Relaxed structures: Y2Pd5Cu5

In Y2Pd5Cu5, one Y atom in 4 (18-fold site) was replaced by Sr or Zr. All runs used one cell of 24 atoms, in which the atoms and the lattice relaxed.

Y2Pd5Cu5 (Pmmm), relaxed in r2SCAN:
{"group": "Pmmm", "cell": {"a": 4.319, "b": 4.997, "c": 8.921}, "sites": [["Cu", "1f", 0.5, 0.5, 0], ["Cu", "4v", 0.5, 0.2498, 0.2425], ["Pd", "1d", 0.5, 0, 0.5], ["Pd", "2q", 0, 0, 0.3224], ["Pd", "2r", 0, 0.5, 0.1652], ["Y", "1a", 0, 0, 0], ["Y", "1g", 0, 0.5, 0.5]]}

Y2Pd5Cu5 (Pmmm), relaxed in PBEsol:
{"group": "Pmmm", "cell": {"a": 4.288, "b": 4.967, "c": 8.856}, "sites": [["Cu", "1f", 0.5, 0.5, 0], ["Cu", "4v", 0.5, 0.2499, 0.2429], ["Pd", "1d", 0.5, 0, 0.5], ["Pd", "2q", 0, 0, 0.323], ["Pd", "2r", 0, 0.5, 0.1651], ["Y", "1a", 0, 0, 0], ["Y", "1g", 0, 0.5, 0.5]]}

Sr substituting for Y (18-fold site) in Y2Pd5Cu5 (Pmmm), 1 in 4, relaxed in r2SCAN:
{"group": "Fmmm", "cell": {"a": 8.61, "b": 10.1, "c": 17.967}, "sites": [["Cu", "8d", 0.25, 0, 0.25], ["Cu", "32p", 0.2489, 0.1262, 0.3696], ["Pd", "8e", 0.25, 0.25, 0], ["Pd", "8i", 0, 0, 0.1673], ["Pd", "8i", 0, 0, 0.3294], ["Pd", "16m", 0, 0.2455, 0.0907], ["Sr", "4b", 0, 0, 0.5], ["Y", "4a", 0, 0, 0], ["Y", "8c", 0, 0.25, 0.25]]}

Sr substituting for Y (18-fold site) in Y2Pd5Cu5 (Pmmm), 1 in 4, relaxed in PBEsol:
{"group": "Fmmm", "cell": {"a": 8.556, "b": 10.035, "c": 17.82}, "sites": [["Cu", "8d", 0.25, 0, 0.25], ["Cu", "32p", 0.2488, 0.1261, 0.37], ["Pd", "8e", 0.25, 0.25, 0], ["Pd", "8i", 0, 0, 0.1674], ["Pd", "8i", 0, 0, 0.3295], ["Pd", "16m", 0, 0.2457, 0.0903], ["Sr", "4b", 0, 0, 0.5], ["Y", "4a", 0, 0, 0], ["Y", "8c", 0, 0.25, 0.25]]}

Zr substituting for Y (18-fold site) in Y2Pd5Cu5 (Pmmm), 1 in 4, relaxed in r2SCAN:
{"group": "Fmmm", "cell": {"a": 8.657, "b": 9.924, "c": 17.701}, "sites": [["Cu", "8d", 0.25, 0, 0.25], ["Cu", "32p", 0.2487, 0.1245, 0.1278], ["Pd", "8e", 0.25, 0.25, 0], ["Pd", "8i", 0, 0, 0.1676], ["Pd", "8i", 0, 0, 0.3354], ["Pd", "16m", 0, 0.2457, 0.4134], ["Y", "4a", 0, 0, 0], ["Y", "8c", 0, 0.25, 0.25], ["Zr", "4b", 0, 0, 0.5]]}

Zr substituting for Y (18-fold site) in Y2Pd5Cu5 (Pmmm), 1 in 4, relaxed in PBEsol:
{"group": "Fmmm", "cell": {"a": 8.594, "b": 9.868, "c": 17.58}, "sites": [["Cu", "8d", 0.25, 0, 0.25], ["Cu", "32p", 0.2487, 0.1245, 0.1276], ["Pd", "8e", 0.25, 0.25, 0], ["Pd", "8i", 0, 0, 0.1676], ["Pd", "8i", 0, 0, 0.3353], ["Pd", "16m", 0, 0.2459, 0.4135], ["Y", "4a", 0, 0, 0], ["Y", "8c", 0, 0.25, 0.25], ["Zr", "4b", 0, 0, 0.5]]}
